Relaxed structures: Pt4NiCu4

The outermost plane of Cu on both faces of a (001) film of Pt4NiCu4 was replaced by Li, Ag or Au. The film has 36 atoms in its cell. They relaxed, at the in-plane lattice that an earlier step gave it.

A (001) film of Pt4NiCu4, about 7 Å thick (on the ordered crystal's own axes), relaxed in PBEsol:
36
Lattice="8.0142 0 0 0 8.0142 0 0 0 18.481" pbc="T T F"
Pt 1.315 1.315 6.53
Pt 6.699 1.315 6.53
Pt 1.315 6.699 6.53
Pt 6.699 6.699 6.53
Cu 4.007 1.271 6.574
Cu 1.271 4.007 6.574
Ni 4.007 4.007 6.631
Cu 6.743 4.007 6.574
Cu 4.007 6.743 6.574
Cu 2.7 0 8.332
Cu 5.314 0 8.332
Cu 0 2.7 8.332
Pt 2.669 2.669 8.3
Pt 5.345 2.669 8.3
Cu 0 5.314 8.332
Pt 2.669 5.345 8.3
Pt 5.345 5.345 8.3
Ni 0 0 8.366
Cu 4.007 1.307 10.149
Cu 1.307 4.007 10.149
Ni 4.007 4.007 10.115
Cu 6.707 4.007 10.149
Cu 4.007 6.707 10.149
Pt 1.338 1.338 10.181
Pt 6.676 1.338 10.181
Pt 1.338 6.676 10.181
Pt 6.676 6.676 10.181
Ni 0 0 11.85
Cu 2.736 0 11.907
Cu 5.278 0 11.907
Cu 0 2.736 11.907
Cu 0 5.278 11.907
Pt 2.692 2.692 11.951
Pt 5.322 2.692 11.951
Pt 2.692 5.322 11.951
Pt 5.322 5.322 11.951

A (001) film of Pt4NiCu4, about 7 Å thick (on the ordered crystal's own axes), relaxed in r2SCAN:
36
Lattice="8.0142 0 0 0 8.0142 0 0 0 18.481" pbc="T T F"
Pt 1.322 1.322 6.493
Cu 4.007 1.269 6.544
Pt 6.692 1.322 6.493
Cu 1.269 4.007 6.544
Cu 6.745 4.007 6.544
Pt 1.322 6.692 6.493
Cu 4.007 6.745 6.544
Pt 6.692 6.692 6.493
Ni 4.007 4.007 6.621
Cu 2.701 0 8.319
Cu 5.313 0 8.319
Cu 0 2.701 8.319
Pt 2.666 2.666 8.293
Pt 5.348 2.666 8.293
Cu 0 5.313 8.319
Pt 2.666 5.348 8.293
Pt 5.348 5.348 8.293
Ni 0 0 8.353
Ni 4.007 4.007 10.129
Pt 1.341 1.341 10.188
Cu 4.007 1.306 10.162
Pt 6.673 1.341 10.188
Cu 1.306 4.007 10.162
Cu 6.708 4.007 10.162
Pt 1.341 6.673 10.188
Cu 4.007 6.708 10.162
Pt 6.673 6.673 10.188
Ni 0 0 11.86
Cu 2.738 0 11.937
Cu 5.277 0 11.937
Cu 0 2.738 11.937
Cu 0 5.277 11.937
Pt 2.685 2.685 11.988
Pt 5.329 2.685 11.988
Pt 2.685 5.329 11.988
Pt 5.329 5.329 11.988

A (001) film of Pt4NiCu4, about 7 Å thick (on the ordered crystal's own axes), with Li for the outermost Cu, relaxed in PBEsol:
36
Lattice="8.0142 0 0 0 8.0142 0 0 0 18.4225" pbc="T T F"
Li 4.007 1.442 6.283
Li 1.442 4.007 6.283
Li 6.572 4.007 6.283
Li 4.007 6.572 6.283
Pt 1.284 1.284 6.561
Pt 6.73 1.284 6.561
Pt 1.284 6.73 6.561
Pt 6.73 6.73 6.561
Ni 4.007 4.007 6.683
Cu 2.725 0 8.312
Cu 5.289 0 8.312
Cu 0 2.725 8.312
Pt 2.662 2.662 8.252
Pt 5.352 2.662 8.252
Cu 0 5.289 8.312
Pt 2.662 5.352 8.252
Pt 5.352 5.352 8.252
Ni 0 0 8.402
Ni 4.007 4.007 10.021
Cu 4.007 1.282 10.11
Cu 1.282 4.007 10.11
Cu 6.732 4.007 10.11
Cu 4.007 6.732 10.11
Pt 1.345 1.345 10.171
Pt 6.669 1.345 10.171
Pt 1.345 6.669 10.171
Pt 6.669 6.669 10.171
Ni 0 0 11.74
Pt 2.723 2.723 11.861
Pt 5.291 2.723 11.861
Pt 2.723 5.291 11.861
Pt 5.291 5.291 11.861
Li 2.565 0 12.14
Li 5.449 0 12.14
Li 0 2.565 12.14
Li 0 5.449 12.14

A (001) film of Pt4NiCu4, about 7 Å thick (on the ordered crystal's own axes), with Li for the outermost Cu, relaxed in r2SCAN:
36
Lattice="8.0142 0 0 0 8.0142 0 0 0 18.4225" pbc="T T F"
Li 4.007 1.448 6.253
Li 1.448 4.007 6.253
Li 6.566 4.007 6.253
Li 4.007 6.566 6.253
Pt 1.288 1.288 6.523
Pt 6.727 1.288 6.523
Pt 1.288 6.727 6.523
Pt 6.727 6.727 6.523
Ni 4.007 4.007 6.674
Pt 2.659 2.659 8.242
Pt 5.355 2.659 8.242
Pt 2.659 5.355 8.242
Pt 5.355 5.355 8.242
Cu 2.724 0 8.302
Cu 5.29 0 8.302
Cu 0 2.724 8.302
Cu 0 5.29 8.302
Ni 0 0 8.395
Ni 4.007 4.007 10.028
Cu 4.007 1.283 10.121
Cu 1.283 4.007 10.121
Cu 6.731 4.007 10.121
Cu 4.007 6.731 10.121
Pt 1.348 1.348 10.181
Pt 6.666 1.348 10.181
Pt 1.348 6.666 10.181
Pt 6.666 6.666 10.181
Ni 0 0 11.749
Pt 2.719 2.719 11.9
Pt 5.295 2.719 11.9
Pt 2.719 5.295 11.9
Pt 5.295 5.295 11.9
Li 2.559 0 12.17
Li 5.455 0 12.17
Li 0 2.559 12.17
Li 0 5.455 12.17

A (001) film of Pt4NiCu4, about 7 Å thick (on the ordered crystal's own axes), with Ag for the outermost Cu, relaxed in PBEsol:
36
Lattice="8.0142 0 0 0 8.0142 0 0 0 18.4225" pbc="T T F"
Ag 4.007 1.367 6.185
Ag 1.367 4.007 6.185
Ag 6.647 4.007 6.185
Ag 4.007 6.647 6.185
Pt 1.288 1.288 6.501
Pt 6.726 1.288 6.501
Pt 1.288 6.726 6.501
Pt 6.726 6.726 6.501
Ni 4.007 4.007 6.605
Cu 2.714 0 8.295
Cu 5.3 0 8.295
Cu 0 2.714 8.295
Pt 2.662 2.662 8.273
Pt 5.352 2.662 8.273
Cu 0 5.3 8.295
Pt 2.662 5.352 8.273
Pt 5.352 5.352 8.273
Ni 0 0 8.372
Pt 1.345 1.345 10.149
Cu 4.007 1.293 10.127
Pt 6.669 1.345 10.149
Cu 1.293 4.007 10.127
Ni 4.007 4.007 10.051
Cu 6.721 4.007 10.127
Pt 1.345 6.669 10.149
Cu 4.007 6.721 10.127
Pt 6.669 6.669 10.149
Ni 0 0 11.818
Pt 2.719 2.719 11.921
Pt 5.295 2.719 11.921
Pt 2.719 5.295 11.921
Pt 5.295 5.295 11.921
Ag 2.64 0 12.237
Ag 5.374 0 12.237
Ag 0 2.64 12.237
Ag 0 5.374 12.237

A (001) film of Pt4NiCu4, about 7 Å thick (on the ordered crystal's own axes), with Ag for the outermost Cu, relaxed in r2SCAN:
36
Lattice="8.0142 0 0 0 8.0142 0 0 0 18.4225" pbc="T T F"
Ag 4.007 1.377 6.112
Ag 1.377 4.007 6.112
Ag 6.638 4.007 6.112
Ag 4.007 6.638 6.112
Pt 1.29 1.29 6.471
Pt 6.724 1.29 6.471
Pt 1.29 6.724 6.471
Pt 6.724 6.724 6.471
Ni 4.007 4.007 6.6
Cu 2.715 0 8.288
Cu 5.299 0 8.288
Cu 0 2.715 8.288
Pt 2.658 2.658 8.26
Pt 5.356 2.658 8.26
Cu 0 5.299 8.288
Pt 2.658 5.356 8.26
Pt 5.356 5.356 8.26
Ni 0 0 8.372
Cu 4.007 1.292 10.134
Cu 1.292 4.007 10.134
Ni 4.007 4.007 10.051
Cu 6.722 4.007 10.134
Cu 4.007 6.722 10.134
Pt 1.349 1.349 10.162
Pt 6.665 1.349 10.162
Pt 1.349 6.665 10.162
Pt 6.665 6.665 10.162
Ni 0 0 11.822
Pt 2.717 2.717 11.952
Pt 5.297 2.717 11.952
Pt 2.717 5.297 11.952
Pt 5.297 5.297 11.952
Ag 2.63 0 12.311
Ag 5.384 0 12.311
Ag 0 2.63 12.311
Ag 0 5.384 12.311

A (001) film of Pt4NiCu4, about 7 Å thick (on the ordered crystal's own axes), with Au for the outermost Cu, relaxed in PBEsol:
36
Lattice="8.0142 0 0 0 8.0142 0 0 0 18.4225" pbc="T T F"
Au 4.007 1.358 6.221
Au 1.358 4.007 6.221
Au 6.656 4.007 6.221
Au 4.007 6.656 6.221
Pt 1.297 1.297 6.462
Pt 6.717 1.297 6.462
Ni 4.007 4.007 6.533
Pt 1.297 6.717 6.462
Pt 6.717 6.717 6.462
Ni 0 0 8.342
Cu 2.703 0 8.29
Cu 5.312 0 8.29
Cu 0 2.703 8.29
Pt 2.664 2.664 8.288
Pt 5.35 2.664 8.288
Cu 0 5.312 8.29
Pt 2.664 5.35 8.288
Pt 5.35 5.35 8.288
Pt 1.343 1.343 10.135
Cu 4.007 1.305 10.132
Pt 6.671 1.343 10.135
Cu 1.305 4.007 10.132
Ni 4.007 4.007 10.08
Cu 6.71 4.007 10.132
Pt 1.343 6.671 10.135
Cu 4.007 6.71 10.132
Pt 6.671 6.671 10.135
Ni 0 0 11.89
Pt 2.71 2.71 11.961
Pt 5.304 2.71 11.961
Pt 2.71 5.304 11.961
Pt 5.304 5.304 11.961
Au 2.649 0 12.202
Au 5.365 0 12.202
Au 0 2.649 12.202
Au 0 5.365 12.202

A (001) film of Pt4NiCu4, about 7 Å thick (on the ordered crystal's own axes), with Au for the outermost Cu, relaxed in r2SCAN:
36
Lattice="8.0142 0 0 0 8.0142 0 0 0 18.4225" pbc="T T F"
Au 4.007 1.364 6.16
Au 1.364 4.007 6.16
Au 6.65 4.007 6.16
Au 4.007 6.65 6.16
Pt 1.3 1.3 6.429
Pt 6.714 1.3 6.429
Pt 1.3 6.714 6.429
Pt 6.714 6.714 6.429
Ni 4.007 4.007 6.516
Ni 0 0 8.34
Cu 2.703 0 8.283
Cu 5.311 0 8.283
Cu 0 2.703 8.283
Pt 2.66 2.66 8.276
Pt 5.354 2.66 8.276
Cu 0 5.311 8.283
Pt 2.66 5.354 8.276
Pt 5.354 5.354 8.276
Pt 1.347 1.347 10.146
Cu 4.007 1.304 10.14
Pt 6.667 1.347 10.146
Cu 1.304 4.007 10.14
Ni 4.007 4.007 10.082
Cu 6.71 4.007 10.14
Pt 1.347 6.667 10.146
Cu 4.007 6.71 10.14
Pt 6.667 6.667 10.146
Ni 0 0 11.907
Pt 2.707 2.707 11.994
Pt 5.307 2.707 11.994
Pt 2.707 5.307 11.994
Pt 5.307 5.307 11.994
Au 2.643 0 12.263
Au 5.371 0 12.263
Au 0 2.643 12.263
Au 0 5.371 12.263
